Relaxed structures: BaTiO3

In BaTiO3, one Ti atom in 7 was replaced by Fe, Sn or Ta. All runs used one cell of 35 atoms, in which the atoms and the lattice relaxed.

Fe substituting for Ti in BaTiO3 (R3m), 1 in 7, spin-polarized, relaxed in PBE (Quantum ESPRESSO):
{"group": "R3", "cell": {"a": 15.163, "c": 7.085}, "sites": [["Ba", "3a", 0, 0, 0.9984], ["Ba", "9b", 0.0475, 0.2361, 0.6631], ["Ba", "9b", 0.1441, 0.7136, 0.9974], ["Fe", "3a", 0, 0, 0.4823], ["O", "9b", 0.0228, 0.1151, 0.3522], ["O", "9b", 0.026, 0.6212, 0.3496], ["O", "9b", 0.0713, 0.3554, 0.0156], ["O", "9b", 0.0744, 0.8593, 0.0163], ["O", "9b", 0.1225, 0.098, 0.685], ["O", "9b", 0.166, 0.8315, 0.3491], ["O", "9b", 0.1876, 0.4523, 0.6833], ["Ti", "9b", 0.0482, 0.2397, 0.1468], ["Ti", "9b", 0.1423, 0.7145, 0.4821]]}

Sn substituting for Ti in BaTiO3 (R3m), 1 in 7, relaxed in PBE (Quantum ESPRESSO):
{"group": "R3", "cell": {"a": 15.242, "c": 7.094}, "sites": [["Ba", "3a", 0, 0, 0.9936], ["Ba", "9b", 0.049, 0.8105, 0.6702], ["Ba", "9b", 0.1393, 0.4256, 0.0026], ["O", "9b", 0.0044, 0.5061, 0.9828], ["O", "9b", 0.0194, 0.4031, 0.3152], ["O", "9b", 0.0226, 0.9015, 0.3156], ["O", "9b", 0.0699, 0.214, 0.9871], ["O", "9b", 0.071, 0.7131, 0.9858], ["O", "9b", 0.1236, 0.0246, 0.6585], ["O", "9b", 0.1922, 0.7414, 0.6526], ["Sn", "3a", 0, 0, 0.4963], ["Ti", "9b", 0.0476, 0.8068, 0.1813], ["Ti", "9b", 0.1448, 0.432, 0.5176]]}

Ta substituting for Ti in BaTiO3 (R3m), 1 in 7, relaxed in PBE (Quantum ESPRESSO):
{"group": "R3", "cell": {"a": 15.153, "c": 7.018}, "sites": [["Ba", "3a", 0, 0, 0.0054], ["Ba", "9b", 0.0476, 0.2393, 0.6716], ["Ba", "9b", 0.142, 0.7147, 0.0045], ["O", "9b", 0.0222, 0.6179, 0.3375], ["O", "9b", 0.0233, 0.1184, 0.3408], ["O", "9b", 0.0708, 0.3549, 0.0099], ["O", "9b", 0.0731, 0.8584, 0.0082], ["O", "9b", 0.1185, 0.0953, 0.6727], ["O", "9b", 0.1664, 0.8323, 0.341], ["O", "9b", 0.1909, 0.4522, 0.6726], ["Ta", "3a", 0, 0, 0.5059], ["Ti", "9b", 0.0511, 0.2411, 0.1613], ["Ti", "9b", 0.1427, 0.7192, 0.5103]]}
